Relaxed structures: Ca2FeVO6

In Ca2FeVO6, every Ca atom was replaced by Mg or Sr. Each began in the structure of Ca2FeVO6, and the atoms and the lattice relaxed within its symmetry.

Ca2FeVO6 (P4/mmm), spin-polarized, unstable to distortion according to a learned potential, relaxed in PBEsol (Quantum ESPRESSO):
{"group": "P4/mmm", "cell": {"a": 3.754, "c": 7.399}, "sites": [["Ca", "2g", 0, 0, 0.2342], ["Fe", "1c", 0.5, 0.5, 0], ["O", "2e", 0, 0.5, 0.5], ["O", "2f", 0, 0.5, 0], ["O", "2h", 0.5, 0.5, 0.2518], ["V", "1d", 0.5, 0.5, 0.5]]}

Sr2FeVO6 (P4/mmm), held on the lattice of Ca2FeVO6, spin-polarized, relaxed in PBEsol (Quantum ESPRESSO):
{"group": "P4/mmm", "cell": {"a": 3.753, "c": 7.397}, "sites": [["Fe", "1c", 0.5, 0.5, 0], ["O", "2e", 0, 0.5, 0.5], ["O", "2f", 0, 0.5, 0], ["O", "2h", 0.5, 0.5, 0.2527], ["Sr", "2g", 0, 0, 0.2408], ["V", "1d", 0.5, 0.5, 0.5]]}
